Crystal record: Y2STeH2 (P-3m1)

Y2STeH2 was built from La2STeH2 (P-3m1) by replacing La by Y.

Method
PBEsol: plane-wave DFT (GPAW), gave the structure
HSE06: hybrid DFT (VASP), at the PBEsol geometry
PBEsol+SOC: plane-wave DFT (VASP), at the PBEsol geometry
SevenNet-l3i5: machine-learned potential, relaxed for itself

Computing times, on virtual CPUs of a shared AMD EPYC server
Method | k-points | One run
PBEsol (GPAW) | 10×10×5 | 61 s on 2 CPUs
PBEsol+SOC (VASP) | 10×10×5 | not given
r2SCAN (GPAW) | 10×10×5 | 1.9 min on 2 CPUs
MS1 (VASP) | 10×10×5 | not given
HSE06 (VASP) | 10×10×6 | not given
SevenNet-l3i5 | n/a | under 1 s on 1 CPU
One run is the wall time to compute the 6-atom cell from scratch, at fixed geometry with those k-points, plus any analysis of its bands, orbitals and charges, which differs between methods. HSE06 (VASP) takes its exact exchange from every second k-point along each axis.

The formation energy's elemental references include the S8 molecule.

Structure
data_Y2STeH2
_symmetry_space_group_name_H-M 'P-3m1'
_symmetry_Int_Tables_number 164
_cell_length_a 3.818
_cell_length_b 3.818
_cell_length_c 7.855
_cell_angle_alpha 90
_cell_angle_beta 90
_cell_angle_gamma 120
loop_
_atom_site_label
_atom_site_fract_x
_atom_site_fract_y
_atom_site_fract_z
H1 0.6667 0.3333 0.2618
S1 0 0 0.5
Te1 0 0 0
Y1 0.3333 0.6667 0.2748

Properties
Property | Method and value
Band gap (eV) | PBEsol gives 1.52, HSE06 gives 2.21, PBEsol+SOC gives 1.27
Formation energy (eV/atom) | PBEsol gives −1.422, SevenNet-l3i5 gives −1.270
Volume per atom (Å³) | PBEsol gives 16.53, SevenNet-l3i5 gives 17.59
Bulk modulus (GPa) | SevenNet-l3i5 gives 86
Harmonic-mean electron mass (m_e) | PBEsol+SOC gives 0.261
Harmonic-mean hole mass (m_e) | PBEsol gives 0.36, PBEsol+SOC gives 0.32

In PBEsol the gap is direct; the valence edge is mainly Te p and Y d; the conduction edge is mainly Y d. RPA@r2SCAN in the program VASP has no result, as it didn't converge within the allowed steps.

Stability
At 0 K, SevenNet-l3i5 finds no imaginary vibration in a supercell of 24 atoms.